Tetragonal Gd2FeRh5C2 from first principles

The starting structure is that of Sc2FeRh5B2 (P4/mbm), with Sc replaced by Gd, and B replaced by C.

VASP relaxed the atoms and the lattice in PBE+U, with PBE PAW potentials (C, Fe_pv, Rh_pv, Gd), a 520 eV cutoff, Gaussian smearing of 0.1 eV, U = 6 eV on Gd f and 3×3×8 k-points along the computed cell's own vectors. The spins are collinear and spin–orbit coupling is left out, so no moment has an orbital part. An atom's moment is the part within a sphere round it, so the atoms' moments needn't add up to the cell's. In a test, such moments on V to Ni lay typically 0.2 to 0.4 μB from measured ordered moments. In a test, a search of spin orders like the one below ended with antiparallel spins for three in four known antiferromagnets, and with parallel ones for seven in eight ferromagnets.

Computing times, on virtual CPUs of a shared server
Method | k-points | Work | Runs | Total CPU time
PBE+U (VASP) | 3×3×8 | 1 cell of 20 atoms, relaxed | 5 | 15 h
A total includes any relaxation, mostly from another method's geometry, and further runs for band edges, spin states, other properties or references, whose cells and meshes can differ.

A machine-learned potential finds that the relaxed structure, once disturbed, distorts and gains about 30 meV per atom or more. The PBE+U formation energy is against the pure elements, each relaxed by the same method, and has no fitted corrections. In a test on known compounds, such values lay typically 0.05 eV per atom from measured enthalpies, and over 0.18 in one case of ten. It doesn't show whether the crystal is stable against other compounds.

The crystal is tetragonal, P4/mbm (No. 127), with a = 9.405 Å, c = 3.231 Å. These and the sites are of the conventional cell, and the computed one has 20 atoms.

Element | Site | Position | Spin moment in PBE+U (μB)
C | 4g | 0.1211, 0.3789, 0 | −0.01
Fe | 2a | 0, 0, 0 | −3.04
Rh | 8j | 0.0689, 0.2224, 1/2 | −0.21
Rh | 2c | 0, 1/2, 1/2 | −0.14
Gd | 4g | 0.3221, 0.1779, 0 | 6.91

Property | Method and value
Net spin moment of the 20-atom cell | PBE+U gives 20.72 μB
Formation energy | PBE+U gives −0.161 eV/atom
Volume | PBE+U gives 14.29 Å³ per atom

In PBE+U the state given has antiparallel spins that don't cancel, and no gap or one of under 0.1 eV. Its spins started with sizes of 3 μB on Fe and 7 μB on Gd. The crystal was first relaxed from a start with the spin of Gd opposed to those of the 3d metals, and two other patterns of signs were then tried at that geometry. The first state is the one given. The nearest other had parallel spins, with a net moment of 35.57 μB for this cell, and lay 20 meV per atom of Fe or Gd above it. An order that wasn't tried may lie lower. The relaxation kept the symmetry of the atoms and their starting spins. Any distortions of under 0.02 Å were then averaged out.